Relaxed structures: NbRu5NiAl5

In NbRu5NiAl5, every Ni atom was replaced by Co, Cu, Rh or Pt. Each began in the structure of NbRu5NiAl5, and the atoms and the lattice relaxed within its symmetry.

NbRu5NiAl5 (I-4m2), relaxed in PBEsol (our DFT code):
{"group": "I-4m2", "cell": {"a": 4.23, "c": 17.93}, "sites": [["Al", "2a", 0, 0, 0], ["Al", "4e", 0, 0, 0.1675], ["Al", "4e", 0, 0, 0.3312], ["Nb", "2b", 0, 0, 0.5], ["Ni", "2c", 0, 0.5, 0.25], ["Ru", "2d", 0, 0.5, 0.75], ["Ru", "4f", 0, 0.5, 0.088], ["Ru", "4f", 0, 0.5, 0.5865]]}

NbRu5NiAl5 (I-4m2), relaxed in optB86b-vdW (VASP):
{"group": "I-4m2", "cell": {"a": 4.257, "c": 18.033}, "sites": [["Al", "2a", 0, 0, 0], ["Al", "4e", 0, 0, 0.1675], ["Al", "4e", 0, 0, 0.3311], ["Nb", "2b", 0, 0, 0.5], ["Ni", "2c", 0, 0.5, 0.25], ["Ru", "2d", 0, 0.5, 0.75], ["Ru", "4f", 0, 0.5, 0.0884], ["Ru", "4f", 0, 0.5, 0.5868]]}

NbRu5NiAl5 (I-4m2), relaxed in MS0 (VASP):
{"group": "I-4m2", "cell": {"a": 4.238, "c": 17.948}, "sites": [["Al", "2a", 0, 0, 0], ["Al", "4e", 0, 0, 0.1671], ["Al", "4e", 0, 0, 0.3314], ["Nb", "2b", 0, 0, 0.5], ["Ni", "2c", 0, 0.5, 0.25], ["Ru", "2d", 0, 0.5, 0.75], ["Ru", "4f", 0, 0.5, 0.0881], ["Ru", "4f", 0, 0.5, 0.5864]]}

NbRu5NiAl5 (I-4m2), relaxed in r2SCAN+rVV10 (our DFT code):
{"group": "I-4m2", "cell": {"a": 4.235, "c": 17.938}, "sites": [["Al", "2a", 0, 0, 0], ["Al", "4e", 0, 0, 0.1674], ["Al", "4e", 0, 0, 0.331], ["Nb", "2b", 0, 0, 0.5], ["Ni", "2c", 0, 0.5, 0.25], ["Ru", "2d", 0, 0.5, 0.75], ["Ru", "4f", 0, 0.5, 0.0882], ["Ru", "4f", 0, 0.5, 0.5864]]}

NbRu5NiAl5 (I-4m2), relaxed in HSEsol+SOC (our DFT code):
{"group": "I-4m2", "cell": {"a": 4.207, "c": 17.782}, "sites": [["Al", "2a", 0, 0, 0], ["Al", "4e", 0, 0, 0.1667], ["Al", "4e", 0, 0, 0.3317], ["Nb", "2b", 0, 0, 0.5], ["Ni", "2c", 0, 0.5, 0.25], ["Ru", "2d", 0, 0.5, 0.75], ["Ru", "4f", 0, 0.5, 0.088], ["Ru", "4f", 0, 0.5, 0.586]]}

NbRu5NiAl5 (I-4m2), relaxed in HSE06 (our DFT code):
{"group": "I-4m2", "cell": {"a": 4.232, "c": 17.888}, "sites": [["Al", "2a", 0, 0, 0], ["Al", "4e", 0, 0, 0.1664], ["Al", "4e", 0, 0, 0.3318], ["Nb", "2b", 0, 0, 0.5], ["Ni", "2c", 0, 0.5, 0.25], ["Ru", "2d", 0, 0.5, 0.75], ["Ru", "4f", 0, 0.5, 0.088], ["Ru", "4f", 0, 0.5, 0.5859]]}

NbRu5CoAl5 (I-4m2), relaxed in PBEsol (our DFT code):
{"group": "I-4m2", "cell": {"a": 4.226, "c": 17.883}, "sites": [["Al", "2a", 0, 0, 0], ["Al", "4e", 0, 0, 0.1694], ["Al", "4e", 0, 0, 0.3293], ["Co", "2c", 0, 0.5, 0.25], ["Nb", "2b", 0, 0, 0.5], ["Ru", "2d", 0, 0.5, 0.75], ["Ru", "4f", 0, 0.5, 0.0879], ["Ru", "4f", 0, 0.5, 0.5866]]}

NbRu5CoAl5 (I-4m2), relaxed in r2SCAN+rVV10 (our DFT code):
{"group": "I-4m2", "cell": {"a": 4.23, "c": 17.897}, "sites": [["Al", "2a", 0, 0, 0], ["Al", "4e", 0, 0, 0.1695], ["Al", "4e", 0, 0, 0.3291], ["Co", "2c", 0, 0.5, 0.25], ["Nb", "2b", 0, 0, 0.5], ["Ru", "2d", 0, 0.5, 0.75], ["Ru", "4f", 0, 0.5, 0.0882], ["Ru", "4f", 0, 0.5, 0.5866]]}

NbRu5CoAl5 (I-4m2), relaxed in HSEsol+SOC (our DFT code):
{"group": "I-4m2", "cell": {"a": 4.198, "c": 17.746}, "sites": [["Al", "2a", 0, 0, 0], ["Al", "4e", 0, 0, 0.1691], ["Al", "4e", 0, 0, 0.3294], ["Co", "2c", 0, 0.5, 0.25], ["Nb", "2b", 0, 0, 0.5], ["Ru", "2d", 0, 0.5, 0.75], ["Ru", "4f", 0, 0.5, 0.088], ["Ru", "4f", 0, 0.5, 0.5862]]}

NbRu5CuAl5 (I-4m2), relaxed in PBEsol (our DFT code):
{"group": "I-4m2", "cell": {"a": 4.254, "c": 17.95}, "sites": [["Al", "2a", 0, 0, 0], ["Al", "4e", 0, 0, 0.1653], ["Al", "4e", 0, 0, 0.3331], ["Cu", "2c", 0, 0.5, 0.25], ["Nb", "2b", 0, 0, 0.5], ["Ru", "2d", 0, 0.5, 0.75], ["Ru", "4f", 0, 0.5, 0.0877], ["Ru", "4f", 0, 0.5, 0.5863]]}

NbRu5CuAl5 (I-4m2), relaxed in r2SCAN+rVV10 (our DFT code):
{"group": "I-4m2", "cell": {"a": 4.259, "c": 17.958}, "sites": [["Al", "2a", 0, 0, 0], ["Al", "4e", 0, 0, 0.1652], ["Al", "4e", 0, 0, 0.333], ["Cu", "2c", 0, 0.5, 0.25], ["Nb", "2b", 0, 0, 0.5], ["Ru", "2d", 0, 0.5, 0.75], ["Ru", "4f", 0, 0.5, 0.0879], ["Ru", "4f", 0, 0.5, 0.5862]]}

NbRu5CuAl5 (I-4m2), relaxed in HSEsol+SOC (our DFT code):
{"group": "I-4m2", "cell": {"a": 4.232, "c": 17.834}, "sites": [["Al", "2a", 0, 0, 0], ["Al", "4e", 0, 0, 0.164], ["Al", "4e", 0, 0, 0.334], ["Cu", "2c", 0, 0.5, 0.25], ["Nb", "2b", 0, 0, 0.5], ["Ru", "2d", 0, 0.5, 0.75], ["Ru", "4f", 0, 0.5, 0.0874], ["Ru", "4f", 0, 0.5, 0.5858]]}

NbRu5RhAl5 (I-4m2), relaxed in PBEsol (our DFT code):
{"group": "I-4m2", "cell": {"a": 4.25, "c": 18.007}, "sites": [["Al", "2a", 0, 0, 0], ["Al", "4e", 0, 0, 0.1674], ["Al", "4e", 0, 0, 0.3313], ["Nb", "2b", 0, 0, 0.5], ["Rh", "2c", 0, 0.5, 0.25], ["Ru", "2d", 0, 0.5, 0.75], ["Ru", "4f", 0, 0.5, 0.0861], ["Ru", "4f", 0, 0.5, 0.5859]]}

NbRu5RhAl5 (I-4m2), relaxed in r2SCAN+rVV10 (our DFT code):
{"group": "I-4m2", "cell": {"a": 4.255, "c": 18.023}, "sites": [["Al", "2a", 0, 0, 0], ["Al", "4e", 0, 0, 0.1674], ["Al", "4e", 0, 0, 0.3311], ["Nb", "2b", 0, 0, 0.5], ["Rh", "2c", 0, 0.5, 0.25], ["Ru", "2d", 0, 0.5, 0.75], ["Ru", "4f", 0, 0.5, 0.0862], ["Ru", "4f", 0, 0.5, 0.5859]]}

NbRu5RhAl5 (I-4m2), relaxed in HSEsol+SOC (our DFT code):
{"group": "I-4m2", "cell": {"a": 4.224, "c": 17.869}, "sites": [["Al", "2a", 0, 0, 0], ["Al", "4e", 0, 0, 0.167], ["Al", "4e", 0, 0, 0.3314], ["Nb", "2b", 0, 0, 0.5], ["Rh", "2c", 0, 0.5, 0.25], ["Ru", "2d", 0, 0.5, 0.75], ["Ru", "4f", 0, 0.5, 0.0861], ["Ru", "4f", 0, 0.5, 0.5855]]}

NbRu5PtAl5 (I-4m2), relaxed in PBEsol (our DFT code):
{"group": "I-4m2", "cell": {"a": 4.255, "c": 18.123}, "sites": [["Al", "2a", 0, 0, 0], ["Al", "4e", 0, 0, 0.1644], ["Al", "4e", 0, 0, 0.3341], ["Nb", "2b", 0, 0, 0.5], ["Pt", "2c", 0, 0.5, 0.25], ["Ru", "2d", 0, 0.5, 0.75], ["Ru", "4f", 0, 0.5, 0.086], ["Ru", "4f", 0, 0.5, 0.5855]]}

NbRu5PtAl5 (I-4m2), relaxed in optB86b-vdW (VASP):
{"group": "I-4m2", "cell": {"a": 4.28, "c": 18.234}, "sites": [["Al", "2a", 0, 0, 0], ["Al", "4e", 0, 0, 0.1644], ["Al", "4e", 0, 0, 0.334], ["Nb", "2b", 0, 0, 0.5], ["Pt", "2c", 0, 0.5, 0.25], ["Ru", "2d", 0, 0.5, 0.75], ["Ru", "4f", 0, 0.5, 0.0863], ["Ru", "4f", 0, 0.5, 0.5858]]}

NbRu5PtAl5 (I-4m2), relaxed in MS0 (VASP):
{"group": "I-4m2", "cell": {"a": 4.259, "c": 18.14}, "sites": [["Al", "2a", 0, 0, 0], ["Al", "4e", 0, 0, 0.1646], ["Al", "4e", 0, 0, 0.334], ["Nb", "2b", 0, 0, 0.5], ["Pt", "2c", 0, 0.5, 0.25], ["Ru", "2d", 0, 0.5, 0.75], ["Ru", "4f", 0, 0.5, 0.0862], ["Ru", "4f", 0, 0.5, 0.5854]]}

NbRu5PtAl5 (I-4m2), relaxed in r2SCAN+rVV10 (our DFT code):
{"group": "I-4m2", "cell": {"a": 4.259, "c": 18.143}, "sites": [["Al", "2a", 0, 0, 0], ["Al", "4e", 0, 0, 0.1643], ["Al", "4e", 0, 0, 0.334], ["Nb", "2b", 0, 0, 0.5], ["Pt", "2c", 0, 0.5, 0.25], ["Ru", "2d", 0, 0.5, 0.75], ["Ru", "4f", 0, 0.5, 0.0861], ["Ru", "4f", 0, 0.5, 0.5855]]}

NbRu5PtAl5 (I-4m2), relaxed in HSEsol+SOC (our DFT code):
{"group": "I-4m2", "cell": {"a": 4.228, "c": 17.994}, "sites": [["Al", "2a", 0, 0, 0], ["Al", "4e", 0, 0, 0.1637], ["Al", "4e", 0, 0, 0.3345], ["Nb", "2b", 0, 0, 0.5], ["Pt", "2c", 0, 0.5, 0.25], ["Ru", "2d", 0, 0.5, 0.75], ["Ru", "4f", 0, 0.5, 0.086], ["Ru", "4f", 0, 0.5, 0.585]]}

NbRu5PtAl5 (I-4m2), relaxed in HSE06 (our DFT code):
{"group": "I-4m2", "cell": {"a": 4.253, "c": 18.104}, "sites": [["Al", "2a", 0, 0, 0], ["Al", "4e", 0, 0, 0.1634], ["Al", "4e", 0, 0, 0.3347], ["Nb", "2b", 0, 0, 0.5], ["Pt", "2c", 0, 0.5, 0.25], ["Ru", "2d", 0, 0.5, 0.75], ["Ru", "4f", 0, 0.5, 0.0859], ["Ru", "4f", 0, 0.5, 0.585]]}
